Relaxed structures: ZrTi2AgN

One point defect at a time was put into ZrTi2AgN: Ti vacancy; Ti-on-Ag antisite; N interstitial. The perfect cell has 30 atoms. Its lattice was held, and the atoms relaxed.

ZrTi2AgN (P4/mmm), relaxed in r2SCAN+D3(BJ)-ATM:
{"group": "P4/mmm", "cell": {"a": 4.14, "c": 4.439}, "sites": [["Ag", "1c", 0.5, 0.5, 0], ["N", "1b", 0, 0, 0.5], ["Ti", "2e", 0, 0.5, 0.5], ["Zr", "1a", 0, 0, 0]]}

A neutral Ti vacancy in ZrTi2AgN (P4/mmm), 30-atom cell, relaxed in r2SCAN:
{"group": "C2/m", "cell": {"a": 12.175, "b": 8.305, "c": 9.824, "beta": 111.98}, "sites": [["Ag", "4i", 0.0795, 0, 0.8294], ["Ag", "4i", 0.0873, 0.5, 0.8467], ["Ag", "4i", 0.2349, 0, 0.4962], ["N", "4h", 0, 0.2503, 0.5], ["N", "8j", 0.1679, 0.2499, 0.1699], ["Ti", "2c", 0, 0, 0.5], ["Ti", "4g", 0, 0.2667, 0], ["Ti", "4i", 0.1523, 0, 0.1586], ["Ti", "4i", 0.1848, 0.5, 0.1814], ["Ti", "8j", 0.1644, 0.2779, 0.6633], ["Zr", "4e", 0.25, 0.25, 0], ["Zr", "8j", 0.0833, 0.268, 0.3373]]}

A neutral Ti vacancy in ZrTi2AgN (P4/mmm), 30-atom cell, relaxed in PBEsol:
{"group": "C2/m", "cell": {"a": 12.081, "b": 8.238, "c": 9.75, "beta": 112.02}, "sites": [["Ag", "4i", 0.0795, 0, 0.8284], ["Ag", "4i", 0.0884, 0.5, 0.8462], ["Ag", "4i", 0.234, 0, 0.4957], ["N", "4h", 0, 0.2531, 0.5], ["N", "8j", 0.1678, 0.25, 0.1698], ["Ti", "2c", 0, 0, 0.5], ["Ti", "4g", 0, 0.2699, 0], ["Ti", "4i", 0.1505, 0, 0.1563], ["Ti", "4i", 0.186, 0.5, 0.1828], ["Ti", "8j", 0.1646, 0.2799, 0.663], ["Zr", "4e", 0.25, 0.25, 0], ["Zr", "8j", 0.083, 0.2681, 0.337]]}

A neutral Ti vacancy in ZrTi2AgN (P4/mmm), 30-atom cell, relaxed in r2SCAN+D3(BJ)-ATM:
{"group": "C2/m", "cell": {"a": 12.14, "b": 8.28, "c": 9.796, "beta": 111.99}, "sites": [["Ag", "4i", 0.0794, 0, 0.8292], ["Ag", "4i", 0.0876, 0.5, 0.8466], ["Ag", "4i", 0.2346, 0, 0.4961], ["N", "4h", 0, 0.2512, 0.5], ["N", "8j", 0.1679, 0.2499, 0.1699], ["Ti", "2c", 0, 0, 0.5], ["Ti", "4g", 0, 0.2673, 0], ["Ti", "4i", 0.1519, 0, 0.1581], ["Ti", "4i", 0.1853, 0.5, 0.1817], ["Ti", "8j", 0.1644, 0.2788, 0.6632], ["Zr", "4e", 0.25, 0.25, 0], ["Zr", "8j", 0.0832, 0.2683, 0.3372]]}

A neutral Ti-on-Ag antisite in ZrTi2AgN (P4/mmm), 30-atom cell, relaxed in r2SCAN:
{"group": "C2/m", "cell": {"a": 12.175, "b": 8.305, "c": 9.824, "beta": 111.98}, "sites": [["Ag", "2c", 0, 0, 0.5], ["Ag", "4i", 0.1644, 0, 0.1622], ["Ag", "4i", 0.1698, 0.5, 0.165], ["N", "4f", 0.25, 0.25, 0.5], ["N", "8j", 0.0832, 0.2482, 0.8351], ["Ti", "2d", 0, 0.5, 0.5], ["Ti", "4e", 0.25, 0.25, 0], ["Ti", "4i", 0.0708, 0.5, 0.8186], ["Ti", "4i", 0.0888, 0, 0.8365], ["Ti", "4i", 0.2339, 0.5, 0.4845], ["Ti", "8j", 0.0836, 0.2369, 0.3341], ["Zr", "4g", 0, 0.2548, 0], ["Zr", "8j", 0.1631, 0.2576, 0.6635]]}

A neutral Ti-on-Ag antisite in ZrTi2AgN (P4/mmm), 30-atom cell, relaxed in PBEsol:
{"group": "C2/m", "cell": {"a": 12.081, "b": 8.238, "c": 9.75, "beta": 112.02}, "sites": [["Ag", "2c", 0, 0, 0.5], ["Ag", "4i", 0.166, 0, 0.1616], ["Ag", "4i", 0.1699, 0.5, 0.1645], ["N", "4f", 0.25, 0.25, 0.5], ["N", "8j", 0.0829, 0.2488, 0.8342], ["Ti", "2d", 0, 0.5, 0.5], ["Ti", "4e", 0.25, 0.25, 0], ["Ti", "4i", 0.0681, 0.5, 0.8172], ["Ti", "4i", 0.0902, 0, 0.8383], ["Ti", "4i", 0.2308, 0.5, 0.4805], ["Ti", "8j", 0.0846, 0.2302, 0.3327], ["Zr", "4g", 0, 0.2543, 0], ["Zr", "8j", 0.1623, 0.2571, 0.6627]]}

A neutral Ti-on-Ag antisite in ZrTi2AgN (P4/mmm), 30-atom cell, relaxed in r2SCAN+D3(BJ)-ATM:
{"group": "C2/m", "cell": {"a": 12.14, "b": 8.28, "c": 9.796, "beta": 111.99}, "sites": [["Ag", "2c", 0, 0, 0.5], ["Ag", "4i", 0.1644, 0, 0.162], ["Ag", "4i", 0.1699, 0.5, 0.1651], ["N", "4f", 0.25, 0.25, 0.5], ["N", "8j", 0.0832, 0.2482, 0.835], ["Ti", "2d", 0, 0.5, 0.5], ["Ti", "4e", 0.25, 0.25, 0], ["Ti", "4i", 0.0705, 0.5, 0.8183], ["Ti", "4i", 0.089, 0, 0.8369], ["Ti", "4i", 0.2336, 0.5, 0.484], ["Ti", "8j", 0.0837, 0.2361, 0.3339], ["Zr", "4g", 0, 0.255, 0], ["Zr", "8j", 0.163, 0.2576, 0.6634]]}

A neutral N interstitial in ZrTi2AgN (P4/mmm), 30-atom cell, relaxed in r2SCAN:
{"group": "C2/m", "cell": {"a": 12.175, "b": 8.305, "c": 9.824, "beta": 111.98}, "sites": [["Ag", "4i", 0.0834, 0, 0.3351], ["Ag", "4i", 0.0891, 0.5, 0.3173], ["Ag", "4i", 0.2483, 0.5, 0.9974], ["N", "2d", 0, 0.5, 0.5], ["N", "4g", 0, 0.2494, 0], ["N", "8j", 0.167, 0.2491, 0.6677], ["Ti", "2a", 0, 0, 0], ["Ti", "2b", 0, 0.5, 0], ["Ti", "4h", 0, 0.262, 0.5], ["Ti", "4i", 0.1579, 0.5, 0.6591], ["Ti", "4i", 0.1671, 0, 0.6668], ["Ti", "8j", 0.1661, 0.2467, 0.1669], ["Zr", "4f", 0.25, 0.25, 0.5], ["Zr", "8j", 0.0848, 0.2468, 0.8357]]}

A neutral N interstitial in ZrTi2AgN (P4/mmm), 30-atom cell, relaxed in PBEsol:
{"group": "C2/m", "cell": {"a": 12.081, "b": 8.238, "c": 9.75, "beta": 112.02}, "sites": [["Ag", "4i", 0.0833, 0, 0.3353], ["Ag", "4i", 0.0886, 0.5, 0.3181], ["Ag", "4i", 0.2482, 0.5, 0.9972], ["N", "2d", 0, 0.5, 0.5], ["N", "4g", 0, 0.2496, 0], ["N", "8j", 0.1671, 0.2491, 0.6676], ["Ti", "2a", 0, 0, 0], ["Ti", "2b", 0, 0.5, 0], ["Ti", "4h", 0, 0.2613, 0.5], ["Ti", "4i", 0.1584, 0.5, 0.6596], ["Ti", "4i", 0.1676, 0, 0.6672], ["Ti", "8j", 0.1659, 0.2467, 0.1671], ["Zr", "4f", 0.25, 0.25, 0.5], ["Zr", "8j", 0.0849, 0.2467, 0.8357]]}

A neutral N interstitial in ZrTi2AgN (P4/mmm), 30-atom cell, relaxed in r2SCAN+D3(BJ)-ATM:
{"group": "C2/m", "cell": {"a": 12.14, "b": 8.28, "c": 9.796, "beta": 111.99}, "sites": [["Ag", "4i", 0.0834, 0, 0.3352], ["Ag", "4i", 0.0891, 0.5, 0.3175], ["Ag", "4i", 0.2482, 0.5, 0.9976], ["N", "2d", 0, 0.5, 0.5], ["N", "4g", 0, 0.2495, 0], ["N", "8j", 0.1671, 0.2491, 0.6677], ["Ti", "2a", 0, 0, 0], ["Ti", "2b", 0, 0.5, 0], ["Ti", "4h", 0, 0.2616, 0.5], ["Ti", "4i", 0.1582, 0.5, 0.6593], ["Ti", "4i", 0.1672, 0, 0.6669], ["Ti", "8j", 0.1661, 0.2464, 0.1669], ["Zr", "4f", 0.25, 0.25, 0.5], ["Zr", "8j", 0.0847, 0.2468, 0.8357]]}
